Relaxed structures: Zn5S2Se2Te

Films of Zn5S2Se2Te with (100) faces were cut to different thicknesses. Each has the bulk's composition, and bare surfaces. Indices refer to the conventional cell of the ordered crystal (Imm2). The in-plane lattice was held at the bulk's, and all atoms relaxed.

Zn5S2Se2Te (Imm2), relaxed in r2SCAN:
{"group": "Imm2", "cell": {"a": 4.004, "b": 4.005, "c": 28.054}, "sites": [["S", "2b", 0, 0.5, 0.1417], ["S", "2b", 0, 0.5, 0.5516], ["Se", "2b", 0, 0.5, 0.355], ["Se", "2b", 0, 0.5, 0.956], ["Te", "2b", 0, 0.5, 0.7458], ["Zn", "2a", 0, 0, 0.0064], ["Zn", "2a", 0, 0, 0.1871], ["Zn", "2a", 0, 0, 0.4056], ["Zn", "2a", 0, 0, 0.5966], ["Zn", "2a", 0, 0, 0.8043]]}

The (100) surface of Zn5S2Se2Te (Imm2), 4.0 Å film, relaxed in r2SCAN:
20
Lattice="4.0042 0 0 0 28.0631 0 0 0 14.9882" pbc="T T F"
Te 0 20.485 5.622
Se 0 15.508 6.059
Se 0 4.03 6.253
Zn 2.002 14.454 6.838
Zn 2.002 19.558 6.9
S 0 26.644 6.879
Zn 0 22.576 7.115
Zn 2.002 3.094 7.195
S 0 9.406 7.159
Zn 2.002 25.607 7.264
Zn 0 11.576 7.724
Zn 0 17.126 7.793
S 2.002 23.438 7.829
Zn 2.002 8.544 7.874
Zn 0 5.526 8.088
S 2.002 12.612 8.109
Zn 0 0.423 8.151
Se 2.002 18.061 8.735
Se 2.002 1.477 8.93
Te 2.002 6.454 9.366

The (100) surface of Zn5S2Se2Te (Imm2), 4.0 Å film, relaxed in PBEsol:
20
Lattice="3.9791 0 0 0 27.8814 0 0 0 14.9882" pbc="T T F"
Te 0 20.341 5.632
Se 0 15.416 6.04
Se 0 3.995 6.234
Zn 1.99 14.367 6.841
Zn 1.99 19.422 6.921
S 0 26.482 6.866
S 0 9.344 7.149
Zn 0 22.426 7.115
Zn 1.99 3.081 7.212
Zn 1.99 25.445 7.266
Zn 0 11.504 7.723
Zn 0 17.021 7.777
S 1.99 23.285 7.84
Zn 1.99 8.485 7.874
Zn 0 0.426 8.147
Zn 0 5.481 8.067
S 1.99 12.541 8.122
Se 1.99 17.936 8.754
Se 1.99 1.475 8.948
Te 1.99 6.401 9.356

The (100) surface of Zn5S2Se2Te (Imm2), 6.0 Å film, relaxed in r2SCAN:
30
Lattice="4.0042 0 0 0 28.0631 0 0 0 16.9764" pbc="T T F"
Te 0 21.16 6.148
Se 0 4.034 6.35
Se 0 15.33 6.344
S 0 10.033 6.459
S 0 26.463 6.475
Zn 2.002 8.988 6.85
Zn 2.002 2.87 6.9
Zn 2.002 14.182 6.925
Zn 2.002 19.804 6.886
Zn 2.002 25.451 6.93
Se 2.002 1.054 8.488
Zn 0 5.257 8.488
Te 2.002 6.958 8.488
Zn 0 11.197 8.488
S 2.002 12.5 8.488
Zn 0 16.544 8.488
Se 2.002 18.015 8.488
Zn 0 22.429 8.488
S 2.002 23.752 8.488
Zn 0 27.659 8.488
Zn 2.002 25.451 10.047
Zn 2.002 2.87 10.077
Zn 2.002 8.988 10.127
Zn 2.002 14.182 10.052
Zn 2.002 19.804 10.09
S 0 10.033 10.517
S 0 26.463 10.502
Se 0 4.034 10.627
Se 0 15.33 10.632
Te 0 21.16 10.828

The (100) surface of Zn5S2Se2Te (Imm2), 6.0 Å film, relaxed in PBEsol:
30
Lattice="3.9791 0 0 0 27.8814 0 0 0 16.9764" pbc="T T F"
Te 0 21.031 6.158
Se 0 4.026 6.346
Se 0 15.234 6.343
S 0 9.97 6.458
S 0 26.306 6.474
Zn 1.99 2.864 6.92
Zn 1.99 8.927 6.871
Zn 1.99 14.088 6.948
Zn 1.99 19.678 6.911
Zn 1.99 25.295 6.953
Se 1.99 1.045 8.488
Zn 0 5.21 8.488
Te 1.99 6.9 8.488
Zn 0 11.105 8.488
S 1.99 12.4 8.488
Zn 0 16.416 8.488
Se 1.99 17.881 8.488
Zn 0 22.275 8.488
S 1.99 23.589 8.488
Zn 0 27.473 8.488
Zn 1.99 14.088 10.029
Zn 1.99 25.295 10.023
Zn 1.99 2.864 10.057
Zn 1.99 8.927 10.105
Zn 1.99 19.678 10.065
S 0 9.97 10.518
S 0 26.306 10.502
Se 0 4.026 10.63
Se 0 15.234 10.633
Te 0 21.031 10.818

The (100) surface of Zn5S2Se2Te (Imm2), 8.0 Å film, relaxed in r2SCAN:
40
Lattice="4.0042 0 0 0 28.0631 0 0 0 18.9645" pbc="T T F"
Se 0 3.982 5.939
S 0 10.282 6.349
Te 0 21.048 6.369
S 0 26.287 6.401
Se 0 15.406 6.593
Zn 2.002 2.899 6.652
Zn 2.002 9.226 6.701
Zn 2.002 25.369 7.04
Zn 2.002 14.289 7.257
Zn 2.002 19.801 7.307
Zn 0 5.392 7.908
Te 2.002 7.051 8.104
Zn 0 27.747 8.181
Se 2.002 1.122 8.258
Zn 0 11.268 8.439
Zn 0 22.481 8.559
S 2.002 12.531 8.704
Zn 0 16.635 8.68
S 2.002 23.784 8.691
Se 2.002 18.062 8.939
Se 0 4.031 10.025
Zn 2.002 2.604 10.285
S 0 9.753 10.273
S 0 26.563 10.26
Zn 2.002 8.45 10.405
Zn 2.002 25.299 10.526
Se 0 15.153 10.707
Zn 2.002 13.716 10.784
Te 0 21.082 10.86
Zn 2.002 19.424 11.056
Zn 0 0.258 11.707
Zn 0 5.769 11.658
Zn 0 11.338 11.924
Zn 0 16.931 12.312
Zn 0 23.257 12.264
Se 2.002 1.374 12.372
Te 2.002 7.017 12.596
S 2.002 12.256 12.564
S 2.002 24.313 12.615
Se 2.002 18.013 13.026

The (100) surface of Zn5S2Se2Te (Imm2), 8.0 Å film, relaxed in PBEsol:
40
Lattice="3.9791 0 0 0 27.8814 0 0 0 18.9645" pbc="T T F"
Se 0 3.969 5.936
S 0 10.223 6.362
Te 0 20.921 6.378
S 0 26.115 6.399
Se 0 15.315 6.603
Zn 1.99 2.89 6.673
Zn 1.99 9.167 6.734
Zn 1.99 25.202 7.061
Zn 1.99 14.204 7.294
Zn 1.99 19.683 7.336
Zn 0 5.352 7.91
Te 1.99 7 8.123
Zn 0 27.558 8.18
Se 1.99 1.111 8.263
Zn 0 11.188 8.45
Zn 0 22.329 8.565
S 1.99 12.443 8.721
Zn 0 16.522 8.69
S 1.99 23.619 8.698
Se 1.99 17.943 8.955
Se 0 4.002 10.01
S 0 26.384 10.244
Zn 1.99 2.581 10.274
S 0 9.679 10.266
Zn 1.99 8.388 10.4
Zn 1.99 25.129 10.515
Se 0 15.051 10.702
Zn 1.99 13.618 10.785
Te 0 20.94 10.842
Zn 1.99 19.292 11.054
Zn 0 5.743 11.629
Zn 0 0.264 11.671
Zn 0 11.262 11.904
Zn 0 23.108 12.231
Zn 0 16.831 12.291
Se 1.99 1.374 12.362
Te 1.99 6.98 12.587
S 1.99 12.174 12.566
S 1.99 24.164 12.603
Se 1.99 17.909 13.029
